Monoclinic MnPt4Fe2Co3 from first principles

This crystal was built from MnPt4Ni5 (P4/m; itself made from NiPt by substitution) by replacing Ni by Co, then replacing 40% of the Co by Fe in an ordered pattern.

Method
The geometry is from PBEsol (Quantum ESPRESSO, 100 Ry cutoff) under symmetry constraints. Single-point runs followed with r2SCAN (VASP). Values from the machine-learned potential PET-OMat-S follow a separate relaxation.

Computing times, on virtual CPUs of a shared Intel Xeon server
Method | k-points | One run
PBEsol (Quantum ESPRESSO) | 5×5×8 | 11 min on 16 CPUs
r2SCAN (VASP) | 5×5×8 | not given
PET-OMat-S | n/a | under 1 s on 1 CPU
PBEsol+DMFT (w2dynamics) | 10×6×6 | not given
One run is the wall time to compute the 10-atom cell from scratch, at fixed geometry with those k-points, plus any analysis of its bands, orbitals and charges, which differs between methods. DMFT's k-points and times are for primitive cells, which can have fewer atoms, and one run covers its bands and all the iterations of its loop.

The formation energy's elemental references include antiferromagnetic fcc Mn. The density of states is a broadened average over interpolated bands, and can be 20% or more from the value at the Fermi level itself. The spins were started parallel, and another order may lie lower.

Properties
Property | Method and value
Formation energy (eV/atom) | PBEsol gives −0.078, PET-OMat-S gives −0.119
Spin moment per atom (μB) | PBEsol gives 1.59, r2SCAN gives 1.73
Volume per atom (Å³) | PBEsol gives 12.94, PET-OMat-S gives 13.41
Bulk modulus (GPa) | PET-OMat-S gives 135
Density of states within 0.4 eV of E_F (states/eV per atom) | PBEsol gives 1.16, r2SCAN gives 0.77

It has no band gap in PBEsol, and the states at the Fermi level are mainly Co d and Fe d. Dynamical mean-field theory (PBEsol+DMFT in w2dynamics; U = 7.3 eV and J = 0.88 eV on Co d; U = 6.6 eV and J = 0.82 eV on Fe d; U = 6 eV and J = 0.76 eV on Mn d) describes the paramagnet at 600 K. Such results depend on U and J. The paramagnet is a bad metal, in which d electrons of Mn and Fe scatter too strongly to form quasiparticles, so it has no mass enhancement. It has unscreened d moments of up to 3.5 μB.

Stability
At 0 K, PET-OMat-S finds no imaginary vibration in a supercell of 80 atoms.

Structure
data_MnPt4Fe2Co3
_symmetry_space_group_name_H-M 'P2/m'
_symmetry_Int_Tables_number 10
_cell_length_a 5.87
_cell_length_b 3.7
_cell_length_c 5.959
_cell_angle_alpha 90
_cell_angle_beta 90.7
_cell_angle_gamma 90
loop_
_atom_site_label
_atom_site_fract_x
_atom_site_fract_y
_atom_site_fract_z
Mn1 0 0 0
Fe1 0.1068 0.5 0.6976
Co1 0.2966 0.5 0.0973
Co2 0.5 0.5 0.5
Pt1 0.603 0 0.1968
Pt2 0.1975 0 0.3936